Relaxed structures from a DFT study of interstitial B in Y2O3 (Ia-3)

They can include metastable forms and reference structures, such as a clean host or a free molecule. Learned potentials proposed many of the starting structures, and made any amorphous part.

A periodic cell (BO48Y32, charge +3), relaxed in r2SCAN:
81
Lattice="0 0 -10.6087 0 10.6087 0 10.6087 0 0" pbc="T T T"
Y 7.917 2.288 -10.599
Y 2.699 3.011 -10.588
Y 10.597 5.341 -10.572
Y 7.947 7.637 -10.591
Y 0.006 10.568 -10.581
O 3.83 1.383 -9.582
O 6.806 3.924 -9.592
O 1.519 6.705 -9.598
O 9.123 9.234 -9.551
O 6.343 6.794 -9.25
O 9.575 1.499 -9.234
O 4.278 9.108 -9.243
O 6.701 1.03 -9.126
O 1.111 3.868 -9.077
O 3.956 4.281 -9.14
O 9.241 6.362 -9.093
O 1.392 9.563 -9.111
Y 5.333 2.65 -8.344
Y 0.004 7.976 -8.332
Y 2.405 5.441 -8.095
Y 7.597 5.311 -7.985
Y 3.023 10.596 -7.982
Y 8.287 10.593 -7.968
Y 10.563 2.615 -7.649
Y 5.327 7.957 -7.626
O 1.428 1.084 -6.794
O 9.209 4.266 -6.801
O 3.95 6.344 -6.785
O 6.704 9.558 -6.793
O 4.359 1.454 -6.723
O 6.327 3.809 -6.7
O 1.095 6.753 -6.74
O 9.595 9.073 -6.676
O 6.829 6.686 -6.355
O 3.821 9.223 -6.355
O 9.142 1.361 -6.341
O 1.043 3.617 -5.652
Y 2.884 2.243 -5.362
Y 7.866 2.953 -5.388
Y 10.465 5.573 -5.415
Y 0.003 10.522 -5.383
Y 5.349 5.336 -5.295
Y 2.687 7.623 -5.295
Y 7.93 8.312 -5.292
Y 5.335 10.555 -5.308
B 0.354 2.99 -4.632
O 6.784 1.364 -4.276
O 3.847 3.926 -4.322
O 9.054 6.68 -4.201
O 1.522 9.309 -4.249
O 0.866 1.837 -4.052
O 9.848 3.593 -4.058
O 1.324 6.375 -3.858
O 4.251 6.79 -3.924
O 6.355 9.104 -3.92
O 3.882 1.051 -3.831
O 6.795 4.228 -3.824
O 9.26 9.582 -3.83
Y 5.335 2.659 -2.992
Y 0.006 7.988 -2.956
Y 2.969 5.303 -2.67
Y 7.623 10.602 -2.653
Y 8.263 5.357 -2.578
Y 2.363 10.57 -2.594
Y 5.308 7.952 -2.313
Y 10.589 2.632 -2.027
O 6.696 6.353 -1.506
O 3.932 9.571 -1.512
O 9.226 1.014 -1.441
O 6.348 1.489 -1.392
O 4.25 3.814 -1.412
O 1.371 4.269 -1.416
O 1.069 9.124 -1.371
O 9.574 6.809 -1.347
O 1.507 1.373 -1.051
O 3.809 6.674 -1.064
O 6.802 9.227 -1.053
O 9.108 3.936 -1.045
Y 5.316 5.303 -0.032
Y 2.688 8.308 -0.014
Y 5.325 10.598 -0.004

A periodic cell (BO48Y32, charge +1), relaxed in r2SCAN:
81
Lattice="0 0 -10.6087 0 10.6087 0 10.6087 0 0" pbc="T T T"
Y 5.301 0.005 -10.607
Y 2.694 3.017 -10.601
Y 0.009 5.352 -10.59
Y 7.908 2.282 -10.55
Y 10.603 10.549 -10.542
O 3.815 1.387 -9.563
O 6.804 3.927 -9.55
O 1.466 6.737 -9.62
O 9.11 9.217 -9.537
O 1.036 3.815 -9.308
O 9.58 1.499 -9.204
O 3.975 4.279 -9.181
O 6.365 6.799 -9.247
O 4.265 9.127 -9.236
O 6.668 1.036 -9.096
O 9.237 6.351 -9.105
O 1.385 9.562 -9.077
Y 5.288 2.665 -8.304
Y 0.002 7.947 -8.291
Y 2.429 5.407 -8.076
Y 7.63 5.31 -7.955
Y 3.006 0.016 -7.943
Y 8.288 10.605 -7.945
Y 0.061 2.68 -7.601
Y 5.344 7.987 -7.627
O 9.261 4.258 -6.757
O 3.984 6.401 -6.808
O 6.692 9.577 -6.756
O 1.388 1.043 -6.739
O 4.273 1.514 -6.682
O 6.34 3.816 -6.694
O 1.106 6.829 -6.703
O 9.556 9.088 -6.67
O 1.758 4.02 -6.647
O 6.822 6.685 -6.359
O 3.822 9.248 -6.357
O 9.102 1.351 -6.347
Y 2.66 2.442 -5.386
Y 7.886 2.948 -5.37
Y 0.159 5.277 -5.404
Y 10.576 10.532 -5.36
Y 5.27 0.002 -5.287
Y 5.325 5.335 -5.309
Y 2.696 7.638 -5.308
Y 7.951 8.266 -5.283
B 0.201 2.854 -4.464
O 6.761 1.37 -4.268
O 3.846 3.965 -4.271
O 9.168 6.578 -4.282
O 1.505 9.288 -4.261
O 0.696 1.669 -3.88
O 9.663 3.409 -3.861
O 4.284 6.813 -3.925
O 6.347 9.116 -3.915
O 3.823 1.105 -3.82
O 6.755 4.244 -3.839
O 1.413 6.362 -3.843
O 9.231 9.53 -3.808
Y 5.299 2.66 -3.012
Y 0.015 7.932 -3.007
Y 3.002 5.316 -2.655
Y 8.298 5.315 -2.639
Y 2.318 10.588 -2.62
Y 7.612 10.607 -2.648
Y 5.309 7.963 -2.305
Y 10.567 2.611 -1.902
O 1.384 4.28 -1.476
O 6.717 6.349 -1.537
O 3.915 9.589 -1.519
O 9.19 0.978 -1.375
O 6.333 1.496 -1.382
O 4.277 3.825 -1.404
O 9.558 6.807 -1.394
O 1.044 9.106 -1.375
O 1.518 1.341 -1.002
O 9.07 3.945 -0.999
O 3.833 6.694 -1.033
O 6.791 9.233 -1.037
Y 5.347 5.303 -0.033
Y 7.963 7.624 -0.001
Y 2.663 8.315 -0.006

A periodic cell (BO48Y32, charge -1), relaxed in r2SCAN:
81
Lattice="0 0 -10.6087 0 10.6087 0 10.6087 0 0" pbc="T T T"
Y 7.963 2.294 -10.58
Y 2.697 3.037 -10.559
Y 0.003 10.604 -10.564
Y 0.008 5.351 -10.541
O 3.83 1.396 -9.554
O 6.816 3.931 -9.562
O 1.479 6.747 -9.593
O 9.137 9.213 -9.582
O 6.364 6.808 -9.26
O 4.271 9.126 -9.256
O 9.575 1.493 -9.212
O 1.049 3.828 -9.238
O 6.663 1.035 -9.137
O 3.992 4.288 -9.15
O 9.231 6.387 -9.092
O 1.395 9.569 -9.1
Y 5.316 2.658 -8.286
Y 0.016 7.964 -8.268
Y 7.637 5.308 -7.953
Y 2.409 5.4 -8.036
Y 8.255 10.57 -7.997
Y 3.015 0.025 -7.938
Y 5.325 7.974 -7.632
Y 0.042 2.672 -7.528
O 1.391 1.001 -6.791
O 9.251 4.287 -6.794
O 3.984 6.394 -6.803
O 6.668 9.556 -6.781
O 4.289 1.504 -6.688
O 6.371 3.822 -6.693
O 1.106 6.805 -6.684
O 9.532 9.081 -6.684
O 1.758 4.014 -6.593
O 8.97 1.288 -6.45
O 6.819 6.688 -6.372
O 3.822 9.244 -6.362
Y 10.532 0.034 -5.364
Y 7.978 2.936 -5.364
Y 5.27 0.02 -5.302
Y 2.538 2.453 -5.285
Y 0.207 5.156 -5.3
Y 5.344 5.316 -5.31
Y 2.67 7.645 -5.308
Y 7.959 8.265 -5.294
B 0.238 2.828 -4.449
O 6.775 1.365 -4.265
O 3.912 3.942 -4.294
O 9.154 6.581 -4.258
O 1.48 9.286 -4.288
O 4.273 6.793 -3.933
O 6.34 9.115 -3.924
O 3.831 1.085 -3.811
O 0.652 1.466 -3.802
O 9.558 3.447 -3.838
O 6.747 4.25 -3.828
O 1.417 6.418 -3.812
O 9.204 9.528 -3.824
Y 5.309 2.656 -3.028
Y 10.607 7.949 -3.026
Y 7.629 0.007 -2.65
Y 2.958 5.24 -2.713
Y 2.265 0.006 -2.649
Y 8.316 5.287 -2.642
Y 5.294 7.951 -2.321
Y 0.078 2.722 -2.024
O 6.715 6.345 -1.538
O 3.9 9.585 -1.536
O 9.22 1.012 -1.418
O 6.351 1.499 -1.39
O 4.28 3.81 -1.402
O 9.569 6.806 -1.383
O 1.034 9.126 -1.389
O 1.426 4.356 -1.345
O 1.55 1.379 -0.978
O 9.109 3.964 -0.972
O 3.829 6.688 -1.042
O 6.786 9.235 -1.045
Y 5.286 0.021 -0.029
Y 5.338 5.306 -0.041
Y 7.971 7.623 -0.017
Y 2.655 8.317 -0.023

A periodic cell (BO48Y32, atomic moments summing to 0.6 μB), relaxed in r2SCAN:
81
Lattice="0 0 -10.6087 0 10.6087 0 10.6087 0 0" pbc="T T T"
Y 2.606 2.968 -10.576
Y 5.255 5.33 -10.605
Y 10.552 0.184 -10.508
O 3.896 1.393 -9.622
O 6.735 3.972 -9.584
O 9.124 9.246 -9.569
O 1.457 6.746 -9.544
O 9.282 1.751 -9.321
O 1.008 3.88 -9.254
O 4.296 9.079 -9.254
O 6.342 6.801 -9.232
O 6.633 1.033 -9.123
O 3.889 4.266 -9.118
O 9.203 6.347 -9.119
O 1.41 9.611 -8.723
Y 5.32 2.683 -8.328
Y 10.529 7.915 -8.239
B 0.836 0.234 -8.143
Y 3.313 0.004 -7.971
Y 8.337 0.041 -7.975
Y 2.273 5.294 -7.958
Y 7.602 5.292 -7.961
Y 10.562 2.591 -7.756
Y 5.334 7.925 -7.59
O 1.43 0.639 -6.85
O 9.21 4.272 -6.807
O 3.906 6.335 -6.797
O 6.694 9.566 -6.796
O 4.293 1.519 -6.666
O 6.34 3.811 -6.693
O 1.024 6.755 -6.668
O 9.507 9.031 -6.615
O 1.475 3.816 -6.397
O 9.132 1.38 -6.322
O 6.782 6.656 -6.336
O 3.892 9.2 -6.305
Y 2.656 2.282 -5.294
Y 7.958 2.998 -5.321
Y 5.275 5.281 -5.316
Y 10.602 5.259 -5.312
Y 2.639 7.612 -5.306
Y 7.933 8.26 -5.282
Y 10.53 10.547 -5.255
Y 5.347 10.595 -5.271
O 6.808 1.377 -4.256
O 3.762 3.895 -4.28
O 9.13 6.668 -4.257
O 1.473 9.207 -4.216
O 1.017 1.482 -3.979
O 9.538 3.812 -3.938
O 4.246 6.777 -3.928
O 6.34 9.111 -3.911
O 3.909 1.029 -3.812
O 6.651 4.257 -3.818
O 1.37 6.335 -3.809
O 9.218 9.528 -3.77
Y 5.275 2.647 -3.008
Y 0.002 7.943 -2.953
Y 2.972 5.289 -2.652
Y 8.268 5.323 -2.671
Y 7.619 -0.001 -2.645
Y 2.278 10.603 -2.63
Y 10.589 2.672 -2.332
Y 5.283 7.955 -2.319
O 9.206 1.097 -1.507
O 1.36 4.268 -1.493
O 6.644 6.354 -1.496
O 3.906 9.551 -1.499
O 6.292 1.462 -1.434
O 4.245 3.816 -1.381
O 9.532 6.81 -1.377
O 1.028 9.148 -1.271
O 1.467 1.405 -1.09
O 9.094 3.974 -1.089
O 6.8 9.222 -1.064
O 3.752 6.703 -1.043
Y 7.844 2.408 -0.096
Y 10.589 5.325 -0.017
Y 7.945 7.626 -0.002
Y 2.653 8.29 -0.001
Y 5.337 10.606 -0.042

A periodic cell (BO48Y32, charge +2, atomic moments summing to 0.5 μB), relaxed in r2SCAN:
81
Lattice="0 0 -10.6087 0 10.6087 0 10.6087 0 0" pbc="T T T"
Y 7.904 2.289 -10.565
Y 2.698 3.022 -10.606
Y 0.011 5.347 -10.56
Y 7.96 7.643 -10.602
Y 0.013 10.563 -10.566
O 3.815 1.392 -9.587
O 6.793 3.931 -9.584
O 1.516 6.704 -9.601
O 9.13 9.231 -9.54
O 6.358 6.804 -9.264
O 4.285 9.118 -9.252
O 9.582 1.498 -9.217
O 3.966 4.325 -9.243
O 6.687 1.038 -9.103
O 1.08 3.858 -9.143
O 9.243 6.367 -9.098
O 1.399 9.557 -9.106
Y 5.263 2.69 -8.314
Y 0.028 7.954 -8.323
Y 2.48 5.372 -8.064
Y 7.603 5.311 -7.989
Y 3.034 10.594 -7.974
Y 8.292 10.602 -7.954
Y 10.601 2.627 -7.644
Y 5.342 7.972 -7.638
O 1.436 1.065 -6.786
O 9.218 4.273 -6.805
O 3.968 6.402 -6.816
O 6.717 9.555 -6.78
O 4.403 1.382 -6.73
O 6.346 3.811 -6.708
O 1.104 6.729 -6.733
O 9.601 9.066 -6.672
O 6.828 6.681 -6.361
O 3.827 9.218 -6.355
O 9.156 1.366 -6.332
O 0.951 3.562 -5.583
Y 2.895 2.343 -5.464
Y 7.865 2.95 -5.392
Y 10.486 5.551 -5.407
Y 0.014 10.523 -5.382
Y 5.301 5.311 -5.336
Y 2.687 7.628 -5.311
Y 7.934 8.303 -5.291
Y 5.319 10.556 -5.295
B 0.279 2.933 -4.57
O 6.792 1.361 -4.271
O 3.851 3.938 -4.255
O 9.068 6.669 -4.209
O 1.525 9.3 -4.249
O 0.804 1.782 -4.003
O 9.782 3.556 -3.998
O 3.878 1.076 -3.862
O 1.331 6.375 -3.857
O 4.25 6.8 -3.941
O 6.371 9.102 -3.912
O 6.783 4.231 -3.84
O 9.264 9.577 -3.823
Y 5.322 2.658 -3.001
Y 0.011 7.986 -2.957
Y 2.973 5.307 -2.673
Y 8.27 5.34 -2.594
Y 2.364 10.601 -2.621
Y 7.627 10.606 -2.647
Y 5.309 7.96 -2.323
Y 10.571 2.627 -1.986
O 6.713 6.368 -1.532
O 3.932 9.59 -1.526
O 9.215 1.003 -1.408
O 6.351 1.498 -1.386
O 4.261 3.819 -1.421
O 1.367 4.274 -1.439
O 9.576 6.809 -1.359
O 1.071 9.132 -1.375
O 3.821 6.69 -1.079
O 1.506 1.37 -1.044
O 9.09 3.94 -1.023
O 6.8 9.236 -1.046
Y 5.338 5.313 -0.063
Y 5.32 0.009 0
Y 2.688 8.303 -0.012

A periodic cell (BO48Y32, charge +3), relaxed in r2SCAN:
81
Lattice="0 0 -10.6087 0 10.6087 0 10.6087 0 0" pbc="T T T"
Y 2.617 2.963 -10.603
O 3.88 1.375 -9.585
O 6.75 3.943 -9.591
O 1.471 6.74 -9.559
O 9.061 9.178 -9.582
O 6.81 1.109 -9.164
O 0.964 3.823 -9.236
O 6.304 6.787 -9.221
O 4.26 9.11 -9.23
O 3.872 4.25 -9.11
O 9.191 6.298 -9.133
O 1.277 9.774 -8.898
O 10.217 0.941 -8.801
Y 10.577 7.823 -8.356
Y 5.298 2.693 -8.319
B 0.447 0.008 -7.964
Y 3.193 0.003 -7.959
Y 8.252 -0.001 -7.958
Y 2.286 5.305 -7.957
Y 7.563 5.305 -7.956
Y 10.576 2.789 -7.562
Y 5.301 7.915 -7.596
O 10.23 9.678 -7.122
O 1.276 0.851 -7.033
O 9.189 4.31 -6.777
O 3.871 6.362 -6.803
O 4.26 1.498 -6.683
O 6.307 3.815 -6.693
O 0.963 6.793 -6.677
O 6.814 9.498 -6.747
O 1.468 3.873 -6.356
O 9.06 1.428 -6.33
O 6.747 6.661 -6.322
O 3.877 9.233 -6.333
Y 5.317 0.022 -5.279
Y 2.692 2.333 -5.289
Y 7.907 3.025 -5.29
Y 5.244 5.291 -5.307
Y 10.584 5.3 -5.264
Y 2.618 7.645 -5.306
Y 10.545 0.102 -5.156
Y 7.792 8.211 -5.166
O 3.757 3.912 -4.265
O 9.094 6.68 -4.259
O 6.784 1.379 -4.24
O 1.446 9.271 -4.247
O 1.064 1.551 -3.958
O 9.536 3.804 -3.911
O 4.223 6.801 -3.935
O 6.3 9.104 -3.901
O 9.171 9.547 -3.886
O 3.922 1.038 -3.83
O 6.629 4.277 -3.804
O 1.358 6.359 -3.815
Y 5.264 2.677 -3.002
Y 10.601 7.928 -3.007
Y 7.576 0.003 -2.653
Y 2.964 5.307 -2.651
Y 8.263 5.3 -2.651
Y 2.334 10.607 -2.653
Y 10.599 2.679 -2.299
Y 5.261 7.933 -2.302
O 1.358 4.247 -1.492
O 6.631 6.333 -1.502
O 3.925 9.573 -1.474
O 9.174 1.059 -1.425
O 6.303 1.507 -1.401
O 4.219 3.805 -1.371
O 9.533 6.806 -1.393
O 1.061 9.057 -1.352
O 1.447 1.338 -1.064
O 6.787 9.23 -1.068
O 9.097 3.927 -1.041
O 3.758 6.698 -1.035
Y 10.547 10.506 -0.151
Y 7.8 2.391 -0.136
Y 5.245 5.312 -0.001
Y 10.585 5.31 -0.043
Y 7.905 7.584 -0.011
Y 2.69 8.283 -0.02
Y 5.322 10.587 -0.025

A periodic cell (BO48Y32, charge +2, atomic moments summing to 0.5 μB), relaxed in r2SCAN:
81
Lattice="0 0 -10.6087 0 10.6087 0 10.6087 0 0" pbc="T T T"
Y 2.625 2.958 -10.6
Y 5.249 5.317 -10.593
Y 2.668 8.28 -10.602
O 3.909 1.381 -9.59
O 6.769 3.953 -9.583
O 9.076 9.175 -9.604
O 1.437 6.747 -9.536
O 6.838 1.089 -9.155
O 0.976 3.822 -9.24
O 9.182 6.247 -9.209
O 6.297 6.802 -9.217
O 4.263 9.111 -9.232
O 3.883 4.244 -9.104
O 1.312 9.811 -8.932
O 10.232 0.967 -8.826
Y 5.329 2.696 -8.314
Y 10.47 7.807 -8.254
Y 3.212 0.012 -7.96
B 0.492 0.057 -8.001
Y 2.283 5.315 -7.958
Y 7.586 5.374 -7.923
Y 8.269 10.54 -7.929
Y 10.573 2.798 -7.565
Y 5.286 7.922 -7.585
O 10.311 9.747 -7.16
O 1.315 0.911 -7.066
O 9.178 4.299 -6.78
O 3.87 6.351 -6.799
O 6.722 9.545 -6.753
O 4.267 1.515 -6.68
O 6.314 3.827 -6.689
O 1.032 6.777 -6.674
O 1.455 3.886 -6.35
O 9.06 1.419 -6.328
O 6.66 6.652 -6.284
O 3.849 9.237 -6.326
Y 5.321 0.007 -5.272
Y 2.677 2.33 -5.298
Y 7.906 3.018 -5.293
Y 5.217 5.273 -5.302
Y 10.544 5.35 -5.296
Y 2.618 7.637 -5.306
Y 10.546 0.077 -5.175
Y 7.836 8.15 -5.245
O 6.779 1.384 -4.235
O 3.737 3.902 -4.249
O 9.065 6.663 -4.204
O 1.45 9.264 -4.243
O 1.054 1.535 -3.97
O 9.532 3.807 -3.919
O 4.211 6.792 -3.92
O 6.302 9.114 -3.907
O 9.179 9.543 -3.884
O 3.909 1.044 -3.824
O 6.618 4.264 -3.797
O 1.342 6.356 -3.811
Y 5.254 2.667 -2.996
Y 10.587 7.929 -3.005
Y 2.335 10.603 -2.655
Y 7.578 10.593 -2.673
Y 2.955 5.307 -2.645
Y 8.252 5.286 -2.638
Y 10.601 2.674 -2.313
Y 5.267 7.938 -2.309
O 1.367 4.231 -1.498
O 6.624 6.328 -1.493
O 3.923 9.571 -1.467
O 9.177 1.057 -1.433
O 6.311 1.506 -1.396
O 4.225 3.811 -1.364
O 9.533 6.798 -1.399
O 1.065 9.053 -1.358
O 1.456 1.338 -1.072
O 6.792 9.223 -1.072
O 9.108 3.911 -1.045
O 3.752 6.699 -1.024
Y 10.547 10.501 -0.156
Y 7.813 2.381 -0.121
Y 10.601 5.32 -0.048
Y 7.914 7.577 -0.012
Y 5.338 10.578 -0.022

A periodic cell (BO96Y64, charge +3), relaxed in r2SCAN:
161
Lattice="-10.6087 -10.6087 0 -10.6087 0 -10.6087 0 -10.6087 -10.6087" pbc="T T T"
Y -21.213 -21.212 -21.212
O -12.103 -11.969 -20.152
O -14.864 -14.416 -19.828
O -17.255 -16.943 -19.721
Y -12.944 -10.617 -18.572
Y -13.589 -15.907 -18.544
Y -10.67 -7.99 -18.251
Y -15.893 -13.243 -18.213
O -17.28 -14.864 -17.406
O -14.53 -11.643 -17.392
O -9.188 -9.515 -17.398
O -16.87 -19.753 -17.313
O -14.864 -17.399 -17.279
O -11.653 -12.095 -17.288
O -14.409 -14.523 -16.947
O -12.081 -9.227 -16.938
O -9.59 -7.001 -16.252
Y -10.623 -10.691 -15.986
Y -7.742 -8.375 -15.959
Y -13.251 -18.222 -15.896
Y -15.88 -15.893 -15.905
Y -10.602 -15.902 -15.893
Y -18.549 -13.597 -15.899
Y -13.27 -12.918 -15.893
Y -15.93 -10.615 -15.896
B -10.275 -7.62 -15.229
O -14.437 -19.839 -14.851
O -17.407 -17.294 -14.938
O -9.095 -11.892 -14.851
O -14.425 -9.234 -14.877
O -12.095 -14.516 -14.843
O -9.768 -8.778 -14.652
O -11.386 -7.014 -14.656
O -11.646 -17.394 -14.513
O -19.909 -14.872 -14.47
O -16.983 -14.425 -14.532
O -14.865 -12.107 -14.523
O -14.535 -16.953 -14.4
O -9.219 -14.832 -14.391
O -11.962 -11.619 -14.431
O -6.739 -9.559 -14.43
Y -15.893 -18.546 -13.588
Y -10.609 -13.252 -13.582
Y -18.258 -15.913 -13.284
Y -13.607 -10.615 -13.257
Y -12.911 -15.906 -13.249
Y -8.254 -10.656 -13.188
Y -2.988 -10.599 -13.24
Y -12.965 -5.25 -13.171
Y -10.6 -18.56 -12.901
Y -15.922 -13.263 -12.914
Y -5.294 -13.254 -12.9
Y -10.639 -7.97 -12.622
O -11.986 -20.162 -12.087
O -14.537 -14.864 -12.099
O -17.289 -11.655 -12.091
O -6.676 -11.636 -12.104
O -9.248 -6.33 -12.063
O -9.222 -16.953 -12.04
O -11.637 -14.413 -11.962
O -20.176 -12.094 -11.968
O -9.542 -12.093 -11.971
O -11.995 -9.598 -12.039
O -14.862 -9.123 -11.98
O -4.271 -9.103 -11.979
O -6.374 -6.782 -12.014
O -11.661 -3.799 -11.952
O -17.438 -14.543 -11.676
O -14.415 -11.989 -11.653
O -9.108 -9.237 -11.668
O -12.127 -6.675 -11.652
O -12.092 -17.281 -11.625
O -6.772 -14.525 -11.624
O -3.812 -11.978 -11.634
Y -7.934 -18.227 -10.589
Y -15.928 -15.901 -10.625
Y -10.629 -15.911 -10.599
Y -13.275 -13.602 -10.607
Y -18.56 -12.919 -10.606
Y -7.927 -12.896 -10.601
Y -15.909 -10.622 -10.609
Y -10.612 -10.646 -10.559
Y -5.289 -10.595 -10.584
Y -13.29 -8.33 -10.567
Y -2.666 -8.285 -10.612
Y -7.933 -7.584 -10.58
Y -15.887 -5.306 -10.6
Y -10.598 -5.259 -10.554
Y -13.259 -2.965 -10.566
O -9.096 -14.508 -9.605
O -17.38 -9.222 -9.556
O -6.807 -9.225 -9.565
O -14.394 -6.682 -9.556
O -3.834 -6.678 -9.574
O -12.098 -11.993 -9.544
O -9.111 -3.917 -9.54
O -14.883 -14.416 -9.236
O -16.954 -12.107 -9.226
O -6.337 -12.094 -9.223
O -11.635 -9.12 -9.218
O -1.055 -9.099 -9.218
O -9.57 -6.791 -9.22
O -9.497 -17.353 -9.062
O -11.984 -14.869 -9.096
O -9.224 -11.662 -9.099
O -14.517 -9.58 -9.103
O -3.928 -9.554 -9.105
O -6.69 -6.333 -9.117
O -11.98 -4.239 -9.088
O -9.227 -1.03 -9.101
Y -10.625 -13.242 -8.316
Y -15.867 -7.953 -8.308
Y -5.326 -7.952 -8.304
Y -10.591 -2.646 -8.287
Y -8.204 -15.765 -8.112
Y -18.2 -10.621 -7.979
Y -3.031 -5.295 -7.982
Y -12.906 -10.608 -7.93
Y -7.611 -10.6 -7.935
Y -8.293 -5.297 -7.925
Y -10.6 -7.952 -7.59
Y -5.304 -2.657 -7.61
O -14.522 -11.659 -6.78
O -9.224 -9.562 -6.775
O -11.979 -6.344 -6.773
O -1.41 -6.337 -6.799
O -6.673 -4.255 -6.764
O -9.523 -14.488 -6.744
O -11.629 -12.15 -6.653
O -6.343 -9.114 -6.671
O -4.291 -6.796 -6.686
O -9.553 -3.783 -6.654
O -6.798 -11.992 -6.34
O -12.1 -9.242 -6.327
O -9.107 -6.669 -6.325
O -3.794 -3.925 -6.341
O -6.791 -1.369 -6.34
Y -10.765 -15.645 -5.409
Y -2.754 -7.645 -5.374
Y -13.284 -12.895 -5.286
Y -10.595 -10.604 -5.28
Y -7.947 -8.287 -5.285
Y -5.299 -5.282 -5.282
Y -7.94 -2.981 -5.284
Y -5.262 -0.037 -5.299
O -9.109 -11.995 -4.239
O -6.765 -6.668 -4.232
O -1.57 -3.938 -4.198
O -9.556 -9.112 -3.906
O -6.333 -3.804 -3.901
O -4.262 -1.489 -3.906
O -11.986 -11.66 -3.791
O -6.674 -9.554 -3.789
O -3.821 -6.372 -3.819
Y -10.608 -13.231 -2.95
Y -5.297 -7.959 -2.978
Y -8.291 -10.598 -2.635
Y -7.609 -5.295 -2.623
O -3.915 -4.251 -1.483
O -6.336 -6.799 -1.358
O -9.11 -9.221 -1.012

A periodic cell (BO96Y64, charge +1), relaxed in r2SCAN:
161
Lattice="-10.6087 -10.6087 0 -10.6087 0 -10.6087 0 -10.6087 -10.6087" pbc="T T T"
O -12.094 -11.98 -20.191
O -14.853 -14.412 -19.874
O -17.251 -16.948 -19.809
Y -13.603 -15.907 -18.568
Y -12.919 -10.602 -18.603
Y -15.882 -13.239 -18.251
Y -10.548 -7.925 -18.239
O -17.24 -14.828 -17.442
O -14.525 -11.635 -17.41
O -9.227 -9.56 -17.362
O -16.953 -19.713 -17.301
O -14.876 -17.394 -17.298
O -19.465 -17.207 -17.27
O -11.663 -12.112 -17.305
O -14.405 -14.523 -16.974
O -12.113 -9.249 -16.99
Y -21.051 -15.944 -16.025
Y -10.651 -10.674 -15.988
Y -7.95 -8.167 -16.005
Y -13.271 -18.217 -15.918
Y -15.904 -15.892 -15.926
Y -10.615 -15.902 -15.911
Y -18.527 -13.594 -15.934
Y -13.28 -12.918 -15.913
Y -5.33 -10.602 -15.908
B -10.397 -7.751 -15.064
O -14.451 -19.837 -14.874
O -17.394 -17.258 -14.877
O -12.104 -14.523 -14.876
O -9.117 -11.913 -14.865
O -14.426 -9.243 -14.882
O -11.657 -17.4 -14.549
O -19.81 -14.887 -14.453
O -16.949 -14.414 -14.536
O -14.872 -12.104 -14.53
O -9.906 -8.939 -14.481
O -11.545 -7.191 -14.466
O -14.539 -16.952 -14.429
O -9.228 -14.833 -14.422
O -11.992 -11.642 -14.432
O -6.786 -9.508 -14.443
Y -15.926 -18.554 -13.617
Y -10.621 -13.253 -13.602
Y -18.225 -15.914 -13.26
Y -12.926 -15.908 -13.274
Y -13.612 -10.616 -13.253
Y -2.993 -10.608 -13.276
Y -8.286 -10.618 -13.226
Y -12.915 -5.297 -13.243
Y -10.61 -18.565 -12.94
Y -15.918 -13.263 -12.913
Y -5.296 -13.254 -12.931
Y -10.651 -7.998 -12.501
O -9.227 -16.955 -12.157
O -11.987 -20.175 -12.118
O -14.542 -14.872 -12.1
O -17.296 -11.652 -12.099
O -6.689 -11.631 -12.138
O -11.671 -14.401 -12.002
O -20.175 -12.119 -11.996
O -9.565 -12.095 -11.985
O -12.028 -9.632 -11.982
O -14.882 -9.118 -11.983
O -4.264 -9.113 -12.004
O -6.348 -6.796 -11.982
O -9.23 -6.334 -12.034
O -11.64 -3.823 -11.995
O -12.11 -17.289 -11.681
O -6.774 -14.525 -11.66
O -3.814 -11.984 -11.662
O -17.412 -14.535 -11.647
O -14.426 -11.99 -11.645
O -9.096 -9.262 -11.589
O -12.14 -6.667 -11.587
Y -7.954 -18.222 -10.653
Y -15.905 -15.906 -10.608
Y -10.612 -15.918 -10.648
Y -13.271 -13.613 -10.607
Y -18.562 -12.91 -10.609
Y -7.949 -12.911 -10.624
Y -15.931 -10.616 -10.607
Y -5.293 -10.596 -10.621
Y -2.642 -8.292 -10.627
Y -7.914 -7.59 -10.565
Y -10.595 -5.253 -10.559
Y -13.246 -2.979 -10.621
Y -10.625 -10.684 -10.535
Y -13.322 -8.336 -10.542
O -9.153 -14.496 -9.654
O -17.418 -9.225 -9.572
O -6.783 -9.228 -9.564
O -14.421 -6.682 -9.557
O -3.804 -6.682 -9.567
O -12.12 -12.008 -9.53
O -9.106 -3.914 -9.543
O -9.565 -17.401 -9.324
O -6.341 -12.094 -9.255
O -14.869 -14.425 -9.22
O -16.958 -12.1 -9.222
O -11.653 -9.126 -9.207
O -1.027 -9.101 -9.238
O -9.569 -6.795 -9.22
O -11.984 -14.89 -9.123
O -9.223 -11.676 -9.091
O -14.556 -9.576 -9.087
O -3.921 -9.564 -9.135
O -6.676 -6.34 -9.1
O -11.984 -4.236 -9.108
O -9.232 -1.027 -9.114
Y -10.615 -13.285 -8.297
Y -5.298 -7.961 -8.31
Y -15.935 -7.941 -8.303
Y -10.6 -2.64 -8.304
Y -8.194 -15.822 -8.106
Y -18.22 -10.599 -7.956
Y -7.606 -10.608 -7.956
Y -2.98 -5.304 -7.963
Y -12.93 -10.621 -7.917
Y -8.294 -5.297 -7.931
Y -10.611 -7.959 -7.597
Y -5.302 -2.65 -7.606
O -14.54 -11.662 -6.767
O -9.225 -9.569 -6.798
O -1.346 -6.355 -6.764
O -11.989 -6.344 -6.801
O -6.681 -4.254 -6.781
O -9.506 -14.404 -6.721
O -11.658 -12.125 -6.671
O -6.339 -9.111 -6.685
O -4.261 -6.804 -6.697
O -9.562 -3.792 -6.675
O -6.781 -11.977 -6.365
O -3.804 -3.938 -6.353
O -12.104 -9.239 -6.328
O -9.115 -6.674 -6.336
O -6.804 -1.371 -6.349
Y -2.712 -7.668 -5.38
Y -13.25 -12.954 -5.295
Y -10.601 -10.625 -5.306
Y -5.311 -10.616 -5.306
Y -7.953 -8.301 -5.305
Y -5.294 -5.297 -5.307
Y -7.954 -2.979 -5.3
O -9.104 -12.001 -4.274
O -6.772 -6.678 -4.275
O -1.444 -4.043 -4.284
O -9.567 -9.126 -3.939
O -6.336 -3.804 -3.934
O -4.261 -1.493 -3.932
O -11.983 -11.698 -3.808
O -6.682 -9.563 -3.811
O -3.849 -6.374 -3.841
Y -10.586 -13.292 -3.019
Y -5.298 -7.963 -3.008
Y -8.302 -10.618 -2.663
Y -7.606 -5.296 -2.668
O -3.891 -4.258 -1.545
O -6.33 -6.783 -1.417
O -9.113 -9.235 -1.069
Y -10.602 -10.598 -0.018
Y -5.272 -5.311 -0.038
